Relaxed structures: Ti3MoGa2

Films of Ti3MoGa2 with (110) faces were cut to different thicknesses. Each has the bulk's composition, and bare surfaces. The in-plane lattice was held at the bulk's, and all atoms relaxed.

The (110) surface of Ti3MoGa2 (P4/mmm), 4.5 Å film, relaxed in r2SCAN:
12
Lattice="9.0974 0 0 0 4.5552 0 0 0 15.2597" pbc="T T F"
Ga 1.571 0 6.274
Ga 7.526 0 6.274
Mo 4.549 0 6.496
Ti 0 2.278 6.519
Ti 3.082 2.278 6.628
Ti 6.015 2.278 6.628
Ti 3.082 0 8.631
Ti 6.015 0 8.631
Ti 0 0 8.741
Mo 4.549 2.278 8.764
Ga 1.571 2.278 8.985
Ga 7.526 2.278 8.985

The (110) surface of Ti3MoGa2 (P4/mmm), 4.5 Å film, relaxed in PBEsol:
12
Lattice="9.0268 0 0 0 4.5189 0 0 0 15.2597" pbc="T T F"
Ga 1.63 0 6.319
Ga 7.397 0 6.319
Mo 4.513 0 6.533
Ti 3.102 2.259 6.576
Ti 5.925 2.259 6.576
Ti 0 2.259 6.695
Ti 0 0 8.565
Ti 3.102 0 8.683
Ti 5.925 0 8.683
Mo 4.513 2.259 8.727
Ga 1.63 2.259 8.941
Ga 7.397 2.259 8.941

The (110) surface of Ti3MoGa2 (P4/mmm), 4.5 Å film, relaxed in r2SCAN+SOC:
12
Lattice="9.0993 0 0 0 4.5553 0 0 0 15.2597" pbc="T T F"
Ga 1.576 0 6.275
Ga 7.524 0 6.275
Mo 4.55 0 6.495
Ti 0 2.278 6.525
Ti 3.084 2.278 6.625
Ti 6.015 2.278 6.625
Ti 3.084 0 8.635
Ti 6.015 0 8.635
Ti 0 0 8.735
Mo 4.55 2.278 8.765
Ga 1.576 2.278 8.985
Ga 7.524 2.278 8.985

The (110) surface of Ti3MoGa2 (P4/mmm), 6.8 Å film, relaxed in r2SCAN:
18
Lattice="9.0974 0 0 0 4.5552 0 0 0 17.5195" pbc="T T F"
Ga 1.602 0 6.339
Ga 7.496 0 6.339
Mo 4.549 0 6.474
Ti 3.117 2.278 6.498
Ti 5.98 2.278 6.498
Ti 0 2.278 6.793
Ti 0 0 8.76
Ti 3.101 0 8.76
Ti 5.997 0 8.76
Ga 1.724 2.278 8.76
Mo 4.549 2.278 8.76
Ga 7.373 2.278 8.76
Ti 0 2.278 10.727
Mo 4.549 0 11.046
Ti 3.117 2.278 11.022
Ti 5.98 2.278 11.022
Ga 1.602 0 11.181
Ga 7.496 0 11.181

The (110) surface of Ti3MoGa2 (P4/mmm), 6.8 Å film, relaxed in PBEsol:
18
Lattice="9.0268 0 0 0 4.5189 0 0 0 17.5195" pbc="T T F"
Ga 1.578 0 6.369
Ga 7.449 0 6.369
Mo 4.513 0 6.513
Ti 3.105 2.259 6.505
Ti 5.922 2.259 6.505
Ti 0 2.259 6.829
Ti 0 0 8.76
Ti 3.073 0 8.76
Ti 5.954 0 8.76
Ga 1.722 2.259 8.76
Mo 4.513 2.259 8.76
Ga 7.305 2.259 8.76
Ti 0 2.259 10.691
Mo 4.513 0 11.006
Ti 3.105 2.259 11.014
Ti 5.922 2.259 11.014
Ga 1.578 0 11.15
Ga 7.449 0 11.15

The (110) surface of Ti3MoGa2 (P4/mmm), 6.8 Å film, relaxed in r2SCAN+SOC:
18
Lattice="9.0993 0 0 0 4.5553 0 0 0 17.5195" pbc="T T F"
Ga 1.603 0 6.34
Ga 7.496 0 6.34
Mo 4.55 0 6.474
Ti 3.118 2.278 6.497
Ti 5.981 2.278 6.497
Ti 0 2.278 6.792
Ti 0 0 8.76
Ti 3.102 0 8.76
Ti 5.998 0 8.76
Ga 1.725 2.278 8.76
Mo 4.55 2.278 8.76
Ga 7.374 2.278 8.76
Ti 0 2.278 10.727
Mo 4.55 0 11.046
Ti 3.118 2.278 11.023
Ti 5.981 2.278 11.023
Ga 1.603 0 11.18
Ga 7.496 0 11.18

The (110) surface of Ti3MoGa2 (P4/mmm), 9.0 Å film, relaxed in r2SCAN:
24
Lattice="9.0974 0 0 0 4.5552 0 0 0 19.7792" pbc="T T F"
Ga 1.539 0 6.298
Ga 7.558 0 6.298
Mo 4.549 0 6.424
Ti 3.087 2.278 6.514
Ti 6.011 2.278 6.514
Ti 0 2.278 6.804
Ti 3.114 0 8.668
Ti 5.983 0 8.668
Mo 4.549 2.278 8.744
Ti 0 0 8.818
Ga 1.692 2.278 8.832
Ga 7.405 2.278 8.832
Ga 1.692 0 10.947
Ga 7.405 0 10.947
Mo 4.549 0 11.035
Ti 0 2.278 10.961
Ti 3.114 2.278 11.111
Ti 5.983 2.278 11.111
Ti 0 0 12.975
Ti 3.087 0 13.265
Ti 6.011 0 13.265
Mo 4.549 2.278 13.355
Ga 1.539 2.278 13.481
Ga 7.558 2.278 13.481

The (110) surface of Ti3MoGa2 (P4/mmm), 9.0 Å film, relaxed in PBEsol:
24
Lattice="9.0268 0 0 0 4.5189 0 0 0 19.7792" pbc="T T F"
Ga 1.521 0 6.337
Ga 7.506 0 6.337
Mo 4.513 0 6.475
Ti 3.076 2.259 6.531
Ti 5.951 2.259 6.531
Ti 0 2.259 6.825
Ti 3.087 0 8.68
Ti 5.94 0 8.68
Ti 0 0 8.833
Ga 1.681 2.259 8.831
Mo 4.513 2.259 8.757
Ga 7.346 2.259 8.831
Ga 1.681 0 10.948
Ga 7.346 0 10.948
Ti 0 2.259 10.946
Mo 4.513 0 11.022
Ti 3.087 2.259 11.099
Ti 5.94 2.259 11.099
Ti 0 0 12.954
Ti 3.076 0 13.248
Ti 5.951 0 13.248
Mo 4.513 2.259 13.304
Ga 1.521 2.259 13.442
Ga 7.506 2.259 13.442

The (110) surface of Ti3MoGa2 (P4/mmm), 9.0 Å film, relaxed in r2SCAN+SOC:
24
Lattice="9.0993 0 0 0 4.5553 0 0 0 19.7792" pbc="T T F"
Ga 1.541 0 6.298
Ga 7.559 0 6.298
Mo 4.55 0 6.426
Ti 3.087 2.278 6.513
Ti 6.012 2.278 6.513
Ti 0 2.278 6.803
Ti 3.115 0 8.667
Ti 5.984 0 8.667
Mo 4.55 2.278 8.744
Ti 0 0 8.817
Ga 1.693 2.278 8.832
Ga 7.406 2.278 8.832
Ga 1.693 0 10.947
Ga 7.406 0 10.947
Mo 4.55 0 11.035
Ti 0 2.278 10.962
Ti 3.115 2.278 11.112
Ti 5.984 2.278 11.112
Ti 0 0 12.976
Ti 3.087 0 13.266
Ti 6.012 0 13.266
Mo 4.55 2.278 13.354
Ga 1.541 2.278 13.481
Ga 7.559 2.278 13.481

The (110) surface of Ti3MoGa2 (P4/mmm), 11.3 Å film, relaxed in r2SCAN:
30
Lattice="9.0974 0 0 0 4.5552 0 0 0 22.0389" pbc="T T F"
Ga 1.543 0 6.283
Ga 7.555 0 6.283
Mo 4.549 0 6.423
Ti 3.082 2.278 6.508
Ti 6.016 2.278 6.508
Ti 0 2.278 6.742
Ti 3.093 0 8.68
Ti 6.005 0 8.68
Mo 4.549 2.278 8.718
Ti 0 0 8.836
Ga 1.647 2.278 8.804
Ga 7.451 2.278 8.804
Ga 1.676 0 11.019
Mo 4.549 0 11.019
Ga 7.422 0 11.019
Ti 0 2.278 11.019
Ti 3.137 2.278 11.019
Ti 5.96 2.278 11.019
Ti 0 0 13.203
Ga 1.647 2.278 13.234
Ga 7.451 2.278 13.234
Mo 4.549 2.278 13.321
Ti 3.093 0 13.359
Ti 6.005 0 13.359
Ti 0 2.278 15.297
Ti 3.082 2.278 15.531
Ti 6.016 2.278 15.531
Mo 4.549 0 15.616
Ga 1.543 0 15.756
Ga 7.555 0 15.756

The (110) surface of Ti3MoGa2 (P4/mmm), 11.3 Å film, relaxed in PBEsol:
30
Lattice="9.0268 0 0 0 4.5189 0 0 0 22.0389" pbc="T T F"
Ga 1.529 0 6.327
Ga 7.497 0 6.327
Mo 4.513 0 6.49
Ti 3.07 2.259 6.54
Ti 5.957 2.259 6.54
Ti 0 2.259 6.761
Ti 3.065 0 8.7
Ti 5.962 0 8.7
Mo 4.513 2.259 8.742
Ti 0 0 8.843
Ga 1.63 2.259 8.815
Ga 7.397 2.259 8.815
Ga 1.652 0 11.019
Mo 4.513 0 11.019
Ga 7.374 0 11.019
Ti 0 2.259 11.019
Ti 3.111 2.259 11.019
Ti 5.915 2.259 11.019
Ti 0 0 13.196
Ga 1.63 2.259 13.223
Ga 7.397 2.259 13.223
Ti 3.065 0 13.339
Ti 5.962 0 13.339
Mo 4.513 2.259 13.297
Ti 0 2.259 15.278
Mo 4.513 0 15.549
Ti 3.07 2.259 15.499
Ti 5.957 2.259 15.499
Ga 1.529 0 15.712
Ga 7.497 0 15.712

The (110) surface of Ti3MoGa2 (P4/mmm), 11.3 Å film, relaxed in r2SCAN+SOC:
30
Lattice="9.0993 0 0 0 4.5553 0 0 0 22.0389" pbc="T T F"
Ga 1.544 0 6.282
Ga 7.555 0 6.282
Mo 4.55 0 6.425
Ti 3.082 2.278 6.507
Ti 6.017 2.278 6.507
Ti 0 2.278 6.741
Ti 3.094 0 8.68
Ti 6.006 0 8.68
Mo 4.55 2.278 8.718
Ti 0 0 8.834
Ga 1.647 2.278 8.804
Ga 7.452 2.278 8.804
Ga 1.675 0 11.019
Mo 4.55 0 11.019
Ga 7.424 0 11.019
Ti 0 2.278 11.019
Ti 3.137 2.278 11.019
Ti 5.962 2.278 11.019
Ti 0 0 13.205
Ga 1.647 2.278 13.235
Ga 7.452 2.278 13.235
Mo 4.55 2.278 13.321
Ti 3.094 0 13.359
Ti 6.006 0 13.359
Ti 0 2.278 15.298
Ti 3.082 2.278 15.532
Ti 6.017 2.278 15.532
Mo 4.55 0 15.614
Ga 1.544 0 15.757
Ga 7.555 0 15.757
